CoPt2Cu (Pmmm)

CoPt2Cu was built from CoPt2Ni (Pmmm; itself made from CoPt by substitution) by replacing Ni by Cu.

PBE: plane-wave DFT (VASP), gave the structure
MACE-MPA-0: machine-learned potential, relaxed for itself

Computing times, on virtual CPUs of a shared server
Method | k-points | One run
PBE (VASP) | 13×9×6 | 3.4 min on 1 CPU
SCAN (VASP) | 13×9×6 | 13 min on 4 CPUs
MACE-MPA-0 | n/a | under 1 s on 1 CPU
One run is the wall time to compute the 4-atom cell from scratch, at fixed geometry with those k-points, plus any analysis of its bands, orbitals and charges, which differs between methods.

The plasma energy is the unscreened one, from the bands' slopes on the Fermi surface, which was sampled on a fine grid of its own, and not on the k-mesh. It is not the plasmon's energy, which is shifted by transitions between bands. Among metals that have been measured, Drude fits to optical data mostly come within 10% of such values for simple and noble metals. They are up to about 40% lower for transition metals and their compounds, and lower still for strongly correlated ones. The mean over directions is a root mean square. Spin-orbit coupling can matter with Pt: in tests on metals with 5d elements, it lowered the plasma energy by 5% typically and 17% at most. Bulk CoPt2Cu was computed with parallel spins. At its relaxed geometry under PBE, the lower of two antiparallel starts ends about 15 meV per magnetic atom higher, and no other order was tried.

The crystal is orthorhombic (Pmmm). Its primitive cell in JSON:
{"lattice_angstrom": [[2.7407, 0.0, 0.0], [0.0, 3.6413, 0.0], [0.0, 0.0, 5.49]], "species": ["Co", "Cu", "Pt", "Pt"], "fractional": [[0.0, 0.0, 0.0], [0.0, 0.0, 0.5], [0.5, 0.5, 0.2471], [0.5, 0.5, 0.7529]]}

Property | Method and value
Formation energy (eV/atom) | PBE gives −0.110, MACE-MPA-0 gives −0.116
Spin moment per atom (μB) | PBE gives 0.65
Volume per atom (Å³) | PBE gives 13.70, MACE-MPA-0 gives 13.70
Drude plasma energy (mean over directions), in eV | PBE gives 6.13

It has no band gap in PBE, and the states at the Fermi level are mainly Co d and Pt d.

At 0 K, MACE-MPA-0 finds no imaginary vibration in a supercell of 64 atoms.